Relaxed structures: Mn2Co3Ni3

In Mn2Co3Ni3, every Ni atom was replaced by Pd or Pt. Each began in the structure of Mn2Co3Ni3, and the atoms and the lattice relaxed within its symmetry.

Mn2Co3Pd3 (P-4m2), held on the lattice of Mn2Co3Ni3, spin-polarized, relaxed in PBE (VASP):
{"group": "P-4m2", "cell": {"a": 3.564, "c": 6.983}, "sites": [["Co", "1b", 0.5, 0.5, 0], ["Co", "2g", 0, 0.5, 0.7685], ["Mn", "1a", 0, 0, 0], ["Mn", "1d", 0, 0, 0.5], ["Pd", "1c", 0.5, 0.5, 0.5], ["Pd", "2g", 0, 0.5, 0.2393]]}
